Computed properties of PbCd6HgSe8 (Pm)

PbCd6HgSe8 was modelled from PbCd6ZnSe8 (Pm; itself made from CdSe by substitution) by replacing Zn by Hg.

Method
Structure relaxed by PBEsol in the program VASP. Also run on that structure: the hybrid HSE06@PBE (GPAW). Relaxed separately: the machine-learned potential SevenNet-l3i5.

Computing times, on virtual CPUs of a shared server
Method | k-points | One run
PBEsol (VASP) | 4×7×2 | not given
GLLB-SC (GPAW) | 4×7×2 | 3.9 min on 6 CPUs
HSE06@PBE (GPAW) | 2×4×1 | 3.7 min on 4 CPUs
SevenNet-l3i5 | n/a | under 1 s on 1 CPU
One run is the wall time to compute the 16-atom cell from scratch, at fixed geometry with those k-points, plus any analysis of its bands, orbitals and charges, which differs between methods.

The HSE06@PBE k-mesh misses a band edge, which was reached by a step of 0.09 eV along the PBEsol bands. Spin-orbit coupling is left out of the properties listed below, though the crystal holds Hg and Pb.

Properties
Property | Method and value
Band gap (eV) | PBEsol gives 0.25, HSE06@PBE gives 0.88
Formation energy (eV/atom) | PBEsol gives −0.461, SevenNet-l3i5 gives −0.537
Volume per atom (Å³) | PBEsol gives 29.48, SevenNet-l3i5 gives 31.25

Local-orbital PBE+D3(BJ) in the program SIESTA has no result, as its relaxation didn't settle in 14 steps.

Stability
At 0 K, SevenNet-l3i5 finds a vibration that is very soft or unstable.

Structure
The crystal is monoclinic (Pm). Its primitive cell in extended XYZ format, in Å:
16
Lattice="7.5217 0 0.0193 0 4.3402 0 0.0277 0 14.4491" pbc="T T T"
Hg 2.472 0 7.22
Se 1.282 2.17 6.257
Se 2.492 0 2.697
Se 1.275 2.17 13.534
Se 2.388 0 9.879
Se 4.975 0 6.26
Se 6.305 2.17 2.862
Se 5.09 0 13.919
Se 6.411 2.17 9.666
Cd 1.307 2.17 3.619
Cd 1.233 2.17 10.856
Cd 2.49 0 0.034
Cd 4.983 0 3.591
Cd 6.278 2.17 7.015
Cd 6.334 2.17 0.226
Pb 5.067 0 10.936